Crystal record: C28H26Ge2 (P-1)

C28H26Ge2 was modelled from C28H26Si2 (P-1) by replacing Si by Ge.

HSE06+D3: hybrid DFT (VASP), gave the structure
r2SCAN+D3(BJ): meta-GGA DFT (our DFT code), relaxed for itself

Computing times, on virtual CPUs of a shared AMD EPYC server
Method | k-points | One run
HSE06+D3 (VASP) | 3×3×1 | not given
r2SCAN+D3(BJ) (our DFT code) | 4×3×1 | 2.2 min on 1 CPU
GLLB-SC (GPAW) | 4×3×1 | not given
TASK (VASP) | 4×3×1 | not given
One run is the wall time to compute the 56-atom cell from scratch, at fixed geometry with those k-points, plus any analysis of its bands, orbitals and charges, which differs between methods. Semilocal runs correct the energies, forces and stresses of HSE06+D3 (VASP) for a coarse k-mesh, and a single run's time leaves them out.

The formation energy's elemental references include diamond-cubic C. HSE06+D3 (VASP): In tests on layered crystals, this functional mostly had a layer's own lattice within 1%, but put the layers 2 to 3% too far apart. The HSE06+D3 k-mesh is coarse, which can put its gap about 0.05 eV off. A review of the runs doubts the band gap from HSE06+D3 (VASP), as the k-points may have missed a band edge, or a crossing of bands.

The crystal is triclinic (P-1). Its primitive cell in extended XYZ format, in Å:
56
Lattice="5.995 0.0589 0.0479 3.0306 6.1799 0.0422 0.9134 2.1076 16.3893" pbc="T T T"
H 1.114 1.361 6.621
H 8.825 6.985 9.858
H 5.214 7.07 7.994
H 4.725 1.277 8.486
H 4.005 5.929 7.377
H 5.934 2.418 9.102
H 7.814 4.256 5.968
H 2.125 4.091 10.512
H 6.329 3.697 6.773
H 3.61 4.649 9.707
H 7.385 4.877 7.568
H 2.554 3.47 8.912
H 3.728 1.926 4.502
H 6.211 6.42 11.978
H 5.05 0.75 4.682
H 4.889 7.596 11.797
H 4.578 1.773 6.048
H 5.361 6.574 10.432
H 5.343 5.702 0.713
H 4.596 2.644 15.766
H 6.057 7.657 14.626
H 3.882 0.689 1.853
H 4.258 6.402 13.567
H 5.681 1.944 2.913
H 8.112 4.951 12.816
H 1.828 3.395 3.663
C 4.707 6.714 7.096
C 5.232 1.632 9.384
C 6.982 4.553 6.607
C 2.957 3.793 9.873
C 4.204 1.222 5.183
C 5.735 7.125 11.296
C 4.973 5.382 4.343
C 4.966 2.964 12.136
C 4.221 4.944 3.494
C 5.718 3.402 12.985
C 3.375 4.417 2.504
C 6.564 3.929 13.975
C 3.581 4.549 1.054
C 6.358 3.797 15.425
C 4.519 5.158 0.271
C 5.42 3.188 16.208
C 5.316 7.168 15.248
C 4.623 1.179 1.231
C 4.304 6.468 14.645
C 5.635 1.878 1.835
C 3.323 5.811 15.432
C 6.616 2.535 1.048
C 2.535 3.834 0.437
C 7.404 4.512 16.043
C 8.235 5.078 15.056
C 1.704 3.269 1.424
C 7.697 4.686 13.777
C 2.242 3.66 2.702
Ge 5.995 6.028 5.812
Ge 3.944 2.318 10.668

Property | Method and value
Band gap (eV) | HSE06+D3 gives 1.60, r2SCAN+D3(BJ) gives 0.94
Formation energy (eV/atom) | r2SCAN+D3(BJ) gives 0.012
Volume per atom (Å³) | HSE06+D3 gives 10.78, r2SCAN+D3(BJ) gives 10.43
Harmonic-mean electron mass (m_e) | HSE06+D3 gives 3.589, r2SCAN+D3(BJ) gives 2.451

In HSE06+D3 the gap is nearly direct; the valence edge is mainly C p. The hybrid M08-SO in the program VASP has no result, as it failed a test of convergence. The machine-learned potential SevenNet-0+D3(BJ) has no result, as its relaxation didn't settle in 90 steps.

At 0 K, rVV10 in our DFT code finds no imaginary vibration at the zone centre.